Crystal record: Nb3Mo7 (C2/m)

The starting structure is a calculated one from the Alexandria database (agm005535799).

VASP relaxed the cell in r2SCAN, with PBE PAW potentials (Nb_sv, Mo_sv), a 450 eV cutoff, Gaussian smearing of 0.1 eV. A copy was also relaxed with PBEsol (VASP) and the machine-learned potential PET-MAD-S 1.6.

Computing times, on virtual CPUs of a shared Intel Xeon server
Method | k-points | One run
r2SCAN (VASP) | 8×8×6 | not given
r2SCAN (GPAW) | 8×8×6 | 11 min on 8 CPUs
PBEsol (VASP) | 8×8×6 | not given
TM (VASP) | 8×8×6 | not given
PET-MAD-S 1.6 | n/a | under 1 s on 1 CPU
One run is the wall time to compute the 10-atom cell from scratch, at fixed geometry with those k-points, plus any analysis of its bands, orbitals and charges, which differs between methods.

The density of states is a broadened average over interpolated bands, and can be 20% or more from the value at the Fermi level itself.

The crystal is monoclinic (C2/m). Its primitive cell in extended XYZ format, in Å:
10
Lattice="6.7641 -2.2549 -0.0096 6.7641 2.2549 -0.0096 -1.5174 0 5.3394" pbc="T T T"
Nb 0 0 0
Nb 1.482 0 4.269
Nb 10.529 0 1.051
Mo -0.759 0 2.67
Mo 2.243 0 1.611
Mo 9.767 0 3.709
Mo 4.496 0 3.198
Mo 7.515 0 2.122
Mo 5.275 0 0.539
Mo 6.736 0 4.781

Property | Method and value
Formation energy (eV/atom) | r2SCAN gives −0.100, PBEsol gives −0.096, PET-MAD-S 1.6 gives −0.067
Volume per atom (Å³) | r2SCAN gives 16.28, PBEsol gives 15.90, PET-MAD-S 1.6 gives 16.34
Bulk modulus (GPa) | PET-MAD-S 1.6 gives 159
Density of states at E_F (states/eV per atom) | r2SCAN gives 0.53, PBEsol gives 0.57

It has no band gap in r2SCAN, and the states at the Fermi level are mainly Mo d.

At 0 K, PET-MAD-S 1.6 finds no imaginary vibration in a supercell of 80 atoms.